Relaxed structures: NiCu2

Films of NiCu2 with (111) faces were cut to different thicknesses. Each has the bulk's composition, and bare surfaces. The in-plane lattice was held at the bulk's, and all atoms relaxed.

The (111) surface of NiCu2 (Fm-3m), 6.3 Å film, relaxed in PBE (VASP):
6
Lattice="3.8838 0 0 -1.9419 3.3635 0 0 0 17.7569" pbc="T T F"
Ni 1.942 1.121 6.969
Cu 0 0 7.54
Cu 0 2.242 8.331
Cu 1.942 1.121 9.426
Cu 0 0 10.217
Ni 0 2.242 10.788

The (111) surface of NiCu2 (Fm-3m), 9.5 Å film, relaxed in PBE (VASP):
9
Lattice="3.8838 0 0 -1.9419 3.3635 0 0 0 20.9282" pbc="T T F"
Cu 0 0 6.782
Ni 1.942 1.121 7.23
Cu 0 2.242 8.076
Cu 1.942 1.121 9.634
Ni 0 2.242 10.464
Cu 0 0 11.294
Cu 0 2.242 12.852
Ni 0 0 13.698
Cu 1.942 1.121 14.146

The (111) surface of NiCu2 (Fm-3m), 12.7 Å film, relaxed in PBE (VASP):
12
Lattice="3.8838 0 0 -1.9419 3.3635 0 0 0 24.0995" pbc="T T F"
Cu 0 0 6.813
Ni 1.942 1.121 7.23
Cu 0 2.242 8.088
Cu 1.942 1.121 9.628
Ni 0 2.242 10.471
Cu 0 0 11.246
Cu 0 2.242 12.853
Ni 0 0 13.628
Cu 1.942 1.121 14.471
Cu 0 0 16.012
Ni 1.942 1.121 16.87
Cu 0 2.242 17.286

The (111) surface of NiCu2 (Fm-3m), 15.9 Å film, relaxed in PBE (VASP):
15
Lattice="3.8838 0 0 -1.9419 3.3635 0 0 0 27.2708" pbc="T T F"
Cu 0 0 6.779
Ni 1.942 1.121 7.233
Cu 0 2.242 8.08
Cu 1.942 1.121 9.631
Ni 0 2.242 10.465
Cu 0 0 11.252
Cu 0 2.242 12.843
Ni 0 0 13.635
Cu 1.942 1.121 14.428
Cu 0 0 16.019
Ni 1.942 1.121 16.806
Cu 0 2.242 17.639
Cu 1.942 1.121 19.191
Ni 0 2.242 20.038
Cu 0 0 20.492
